Relaxed structures: Ba2HFBr2

In Ba2HFBr2, every Br atom was replaced by Cl or I. Each began in the structure of Ba2HFBr2, and the atoms and the lattice relaxed within its symmetry.

Ba2HFBr2 (P-4m2), relaxed in vdW-DF2 (VASP):
{"group": "P-4m2", "cell": {"a": 4.612, "c": 7.656}, "sites": [["Ba", "2g", 0, 0.5, 0.1912], ["Br", "2g", 0, 0.5, 0.6504], ["F", "1b", 0.5, 0.5, 0], ["H", "1a", 0, 0, 0]]}

Ba2HFBr2 (P-4m2), relaxed in r2SCAN+rVV10 (our DFT code):
{"group": "P-4m2", "cell": {"a": 4.512, "c": 7.324}, "sites": [["Ba", "2g", 0, 0.5, 0.1918], ["Br", "2g", 0, 0.5, 0.6546], ["F", "1b", 0.5, 0.5, 0], ["H", "1a", 0, 0, 0]]}

Ba2HFBr2 (P-4m2), relaxed in optB88-vdW (SIESTA):
{"group": "P-4m2", "cell": {"a": 4.534, "c": 7.42}, "sites": [["Ba", "2g", 0, 0.5, 0.1921], ["Br", "2g", 0, 0.5, 0.6516], ["F", "1b", 0.5, 0.5, 0], ["H", "1a", 0, 0, 0]]}

Ba2HFCl2 (P-4m2), relaxed in PBEsol (VASP):
{"group": "P-4m2", "cell": {"a": 4.342, "c": 7.086}, "sites": [["Ba", "2g", 0, 0.5, 0.2061], ["Cl", "2g", 0, 0.5, 0.6531], ["F", "1b", 0.5, 0.5, 0], ["H", "1a", 0, 0, 0]]}

Ba2HFCl2 (P-4m2), relaxed in vdW-DF2 (VASP):
{"group": "P-4m2", "cell": {"a": 4.47, "c": 7.407}, "sites": [["Ba", "2g", 0, 0.5, 0.2055], ["Cl", "2g", 0, 0.5, 0.6482], ["F", "1b", 0.5, 0.5, 0], ["H", "1a", 0, 0, 0]]}

Ba2HFCl2 (P-4m2), relaxed in r2SCAN+rVV10 (our DFT code):
{"group": "P-4m2", "cell": {"a": 4.378, "c": 7.146}, "sites": [["Ba", "2g", 0, 0.5, 0.2054], ["Cl", "2g", 0, 0.5, 0.6527], ["F", "1b", 0.5, 0.5, 0], ["H", "1a", 0, 0, 0]]}

Ba2HFCl2 (P-4m2), relaxed in optB88-vdW (SIESTA):
{"group": "P-4m2", "cell": {"a": 4.4, "c": 7.223}, "sites": [["Ba", "2g", 0, 0.5, 0.2056], ["Cl", "2g", 0, 0.5, 0.6503], ["F", "1b", 0.5, 0.5, 0], ["H", "1a", 0, 0, 0]]}

Ba2HFI2 (P-4m2), relaxed in r2SCAN (our DFT code):
{"group": "P-4m2", "cell": {"a": 4.71, "c": 7.898}, "sites": [["Ba", "2g", 0, 0.5, 0.1686], ["F", "1b", 0.5, 0.5, 0], ["H", "1a", 0, 0, 0], ["I", "2g", 0, 0.5, 0.6584]]}

Ba2HFI2 (P-4m2), relaxed in PBEsol (VASP):
{"group": "P-4m2", "cell": {"a": 4.64, "c": 7.658}, "sites": [["Ba", "2g", 0, 0.5, 0.1711], ["F", "1b", 0.5, 0.5, 0], ["H", "1a", 0, 0, 0], ["I", "2g", 0, 0.5, 0.6558]]}

Ba2HFI2 (P-4m2), relaxed in vdW-DF2 (VASP):
{"group": "P-4m2", "cell": {"a": 4.777, "c": 8.231}, "sites": [["Ba", "2g", 0, 0.5, 0.1685], ["F", "1b", 0.5, 0.5, 0], ["H", "1a", 0, 0, 0], ["I", "2g", 0, 0.5, 0.6554]]}

Ba2HFI2 (P-4m2), relaxed in r2SCAN+rVV10 (our DFT code):
{"group": "P-4m2", "cell": {"a": 4.688, "c": 7.748}, "sites": [["Ba", "2g", 0, 0.5, 0.1702], ["F", "1b", 0.5, 0.5, 0], ["H", "1a", 0, 0, 0], ["I", "2g", 0, 0.5, 0.6568]]}

Ba2HFI2 (P-4m2), relaxed in optB88-vdW (SIESTA):
{"group": "P-4m2", "cell": {"a": 4.703, "c": 7.841}, "sites": [["Ba", "2g", 0, 0.5, 0.1714], ["F", "1b", 0.5, 0.5, 0], ["H", "1a", 0, 0, 0], ["I", "2g", 0, 0.5, 0.6533]]}

Ba2HFI2 (P-4m2), held on the lattice of Ba2HFBr2, relaxed in r2SCAN (our DFT code):
{"group": "P-4m2", "cell": {"a": 4.539, "c": 7.405}, "sites": [["Ba", "2g", 0, 0.5, 0.1745], ["F", "1b", 0.5, 0.5, 0], ["H", "1a", 0, 0, 0], ["I", "2g", 0, 0.5, 0.6529]]}

Ba2HFI2 (P-4m2), held on the lattice of Ba2HFBr2, relaxed in PBEsol (VASP):
{"group": "P-4m2", "cell": {"a": 4.473, "c": 7.262}, "sites": [["Ba", "2g", 0, 0.5, 0.176], ["F", "1b", 0.5, 0.5, 0], ["H", "1a", 0, 0, 0], ["I", "2g", 0, 0.5, 0.652]]}

Ba2HFI2 (P-4m2), held on the lattice of Ba2HFBr2, relaxed in vdW-DF2 (VASP):
{"group": "P-4m2", "cell": {"a": 4.612, "c": 7.655}, "sites": [["Ba", "2g", 0, 0.5, 0.1745], ["F", "1b", 0.5, 0.5, 0], ["H", "1a", 0, 0, 0], ["I", "2g", 0, 0.5, 0.65]]}

Ba2HFI2 (P-4m2), held on the lattice of Ba2HFBr2, relaxed in r2SCAN+rVV10 (our DFT code):
{"group": "P-4m2", "cell": {"a": 4.512, "c": 7.324}, "sites": [["Ba", "2g", 0, 0.5, 0.175], ["F", "1b", 0.5, 0.5, 0], ["H", "1a", 0, 0, 0], ["I", "2g", 0, 0.5, 0.6528]]}

Ba2HFI2 (P-4m2), held on the lattice of Ba2HFBr2, relaxed in optB88-vdW (SIESTA):
{"group": "P-4m2", "cell": {"a": 4.534, "c": 7.42}, "sites": [["Ba", "2g", 0, 0.5, 0.1754], ["F", "1b", 0.5, 0.5, 0], ["H", "1a", 0, 0, 0], ["I", "2g", 0, 0.5, 0.6503]]}
